Relaxed structures: Mn2OS

In Mn2OS, the spins of the Mn atoms were started parallel, alternating in sign from one plane of Mn to the next, or absent. Indices refer to the conventional cell of the ordered crystal (R-3m). On the cubic axes of the simpler crystal in which O and S aren't told apart, (10-10) is of the type {211} and (10-11) is of the type {311}. The atoms, the lattice and the sizes of the moments relaxed in each state.

Mn2OS (R-3m), spins ferromagnetic, relaxed in PBEsol (VASP):
{"group": "R-3m", "cell": {"a": 3.238, "c": 16.18}, "sites": [["Mn", "6c", 0, 0, 0.2368], ["O", "3b", 0, 0, 0.5], ["S", "3a", 0, 0, 0]]}

Mn2OS (R-3m), spins ferromagnetic, relaxed in LDA (CP2K):
{"group": "R-3m", "cell": {"a": 3.203, "c": 15.867}, "sites": [["Mn", "6c", 0, 0, 0.2362], ["O", "3b", 0, 0, 0.5], ["S", "3a", 0, 0, 0]]}

Mn2OS (started in R-3m), spins alternating (10-10) planes, relaxed in PBEsol (VASP):
{"group": "C2/m", "cell": {"a": 5.634, "b": 3.331, "c": 5.696, "beta": 108.0}, "sites": [["Mn", "4i", 0.2439, 0, 0.711], ["O", "2d", 0, 0.5, 0.5], ["S", "2a", 0, 0, 0]]}

Mn2OS (started in R-3m), spins alternating (10-10) planes, relaxed in LDA (CP2K):
{"group": "C2/m", "cell": {"a": 5.601, "b": 3.283, "c": 5.58, "beta": 108.47}, "sites": [["Mn", "4i", 0.2417, 0, 0.7074], ["O", "2d", 0, 0.5, 0.5], ["S", "2a", 0, 0, 0]]}

Mn2OS (R-3m), spins alternating (10-11) planes, relaxed in PBEsol (VASP):
{"group": "R-3m", "cell": {"a": 3.343, "c": 15.855}, "sites": [["Mn", "6c", 0, 0, 0.2355], ["O", "3b", 0, 0, 0.5], ["S", "3a", 0, 0, 0]]}

Mn2OS (R-3m), spins alternating (10-11) planes, relaxed in LDA (CP2K):
{"group": "R-3m", "cell": {"a": 3.308, "c": 15.52}, "sites": [["Mn", "6c", 0, 0, 0.2343], ["O", "3b", 0, 0, 0.5], ["S", "3a", 0, 0, 0]]}

Mn2OS (R-3m), no spin, relaxed in PBEsol (VASP):
{"group": "R-3m", "cell": {"a": 2.698, "c": 18.128}, "sites": [["Mn", "6c", 0, 0, 0.2426], ["O", "3b", 0, 0, 0.5], ["S", "3a", 0, 0, 0]]}

Mn2OS (R-3m), no spin, relaxed in LDA (CP2K):
{"group": "R-3m", "cell": {"a": 2.668, "c": 17.958}, "sites": [["Mn", "6c", 0, 0, 0.2425], ["O", "3b", 0, 0, 0.5], ["S", "3a", 0, 0, 0]]}
